Relaxed structures: Sc4InN5

One point defect at a time was put into Sc4InN5: N vacancy (next to 2 In and 4 Sc); Li interstitial; O interstitial. The perfect cell has 30 atoms. Its lattice was held, and the atoms relaxed.

A neutral Li interstitial in Sc4InN5 (C2/m), 30-atom cell, relaxed in PBE (Quantum ESPRESSO):
31
Lattice="-5.3228 -4.8377 -0.0069 -5.3228 4.8377 -0.0069 3.8622 0 -6.8585" pbc="T T T"
Li 0.473 0 -6.59
N -2.957 -1.62 -6.194
N 2.379 0 -6.194
N -2.957 1.62 -6.194
Sc -4.37 0 -5.504
Sc 1.049 -1.764 -5.406
Sc 1.049 1.764 -5.406
N -0.395 0 -4.856
N -5.745 -1.592 -4.797
N -5.745 1.592 -4.797
Sc -1.86 -1.603 -4.186
Sc -7.238 0 -4.176
Sc -1.86 1.603 -4.186
N -3.352 -3.2 -3.475
N -3.328 0 -3.507
N -3.352 3.2 -3.475
Sc -4.806 -1.587 -2.773
Sc 0.552 0 -2.836
Sc -4.806 1.587 -2.773
N -0.948 -1.615 -2.19
N -6.324 0 -2.198
N -0.948 1.615 -2.19
Sc -2.267 0 -1.628
Sc -7.759 -1.643 -1.468
Sc -7.759 1.643 -1.468
N -3.794 -1.57 -0.761
N -9.098 0 -0.795
N -3.794 1.57 -0.761
In -5.29 -3.233 -0.064
In -5.57 0 -0.13
In -5.29 3.233 -0.064

A neutral O interstitial in Sc4InN5 (C2/m), 30-atom cell, relaxed in PBE (Quantum ESPRESSO):
31
Lattice="-5.3228 -4.8377 -0.0069 -5.3228 4.8377 -0.0069 3.8622 0 -6.8585" pbc="T T T"
In -1.514 -0.126 -6.801
In -1.514 3.247 -6.801
N -2.955 -1.705 -6.188
N 2.368 -0.011 -6.182
N -3.023 1.561 -6.117
Sc 0.987 -1.66 -5.487
Sc -4.336 -0.057 -5.494
Sc 1.062 1.561 -5.381
N -5.775 1.561 -4.813
N -5.764 -1.636 -4.711
N -0.442 -0.081 -4.704
Sc -1.901 -1.642 -4.125
Sc -7.224 -0.075 -4.132
Sc -1.896 1.561 -4.121
N -3.328 -0.101 -3.527
N -3.328 3.222 -3.527
N -3.336 -3.277 -3.42
Sc -4.873 1.561 -2.893
Sc -4.775 -1.664 -2.778
Sc 0.548 -0.053 -2.771
N -0.856 1.561 -2.151
N -0.928 -1.695 -2.139
N -6.25 -0.021 -2.146
O -3.423 1.561 -1.451
Sc -7.618 -1.568 -1.441
Sc -2.295 -0.149 -1.434
Sc -7.701 1.561 -1.385
N -3.733 -1.628 -0.757
N -9.056 -0.088 -0.764
N -4.112 1.561 -0.198
In -5.254 -3.277 -0.06
